Relaxed structures: Li2Co3NbO8

One point defect at a time was put into Li2Co3NbO8: Co vacancy; O interstitial. The perfect cell has 28 atoms. Its lattice was held, and the atoms relaxed.

Li2Co3NbO8 (R-3m), relaxed in PBEsol (VASP):
{"group": "R-3m", "cell": {"a": 5.769, "c": 13.799}, "sites": [["Co", "9e", 0, 0.5, 0], ["Li", "6c", 0, 0, 0.1221], ["Nb", "3b", 0, 0, 0.5], ["O", "6c", 0, 0, 0.266], ["O", "18h", 0.0233, 0.5116, 0.2576]]}

A neutral Co vacancy in Li2Co3NbO8 (R-3m), 28-atom cell, spin-polarized, relaxed in PBEsol (VASP):
{"group": "C2/m", "cell": {"a": 9.992, "b": 5.769, "c": 9.784, "beta": 109.9}, "sites": [["Co", "2b", 0, 0.5, 0], ["Co", "4e", 0.25, 0.25, 0], ["Co", "4f", 0.25, 0.25, 0.5], ["Li", "4i", 0.053, 0.5, 0.6798], ["Li", "4i", 0.0774, 0, 0.1833], ["Nb", "4i", 0.2173, 0, 0.7359], ["O", "4i", 0.1335, 0.5, 0.898], ["O", "4i", 0.1358, 0, 0.8935], ["O", "4i", 0.1471, 0.5, 0.3804], ["O", "4i", 0.152, 0, 0.3964], ["O", "8j", 0.1305, 0.2821, 0.1126], ["O", "8j", 0.1369, 0.2513, 0.6193]]}

A neutral O interstitial in Li2Co3NbO8 (R-3m), 28-atom cell, relaxed in PBEsol (VASP):
29
Lattice="-2.8844 4.996 0 2.8844 4.996 0 0 -3.3307 -9.1992" pbc="T T T"
O 0.04 3.337 -8.352
O -1.229 0.691 -8.167
O 1.309 0.691 -8.168
O -2.114 3.264 -7.887
O 2.193 3.264 -7.888
Li 0.04 6.435 -7.478
Nb 0.04 -0.099 -6.74
Li 0.04 3.288 -6.341
O 0.041 1.537 -5.682
O -1.416 4.225 -5.562
O 1.497 4.225 -5.562
O 0.041 6.668 -5.524
Co -1.414 0.85 -4.585
Co -2.844 3.35 -4.6
Co -1.389 5.846 -4.584
O 0.04 0.022 -3.675
O -1.53 2.444 -3.553
O 1.61 2.445 -3.553
O 0.041 5.195 -3.531
Li 0.039 3.371 -2.975
Nb 0.038 6.726 -2.196
Li 0.039 0.083 -1.778
O -1.315 5.853 -1.072
O 1.393 5.853 -1.073
O 0.039 8.358 -1.117
O 0.039 3.265 -0.941
Co -1.344 7.495 -0.065
Co 1.424 7.495 -0.064
Co 0.04 4.945 -0.031
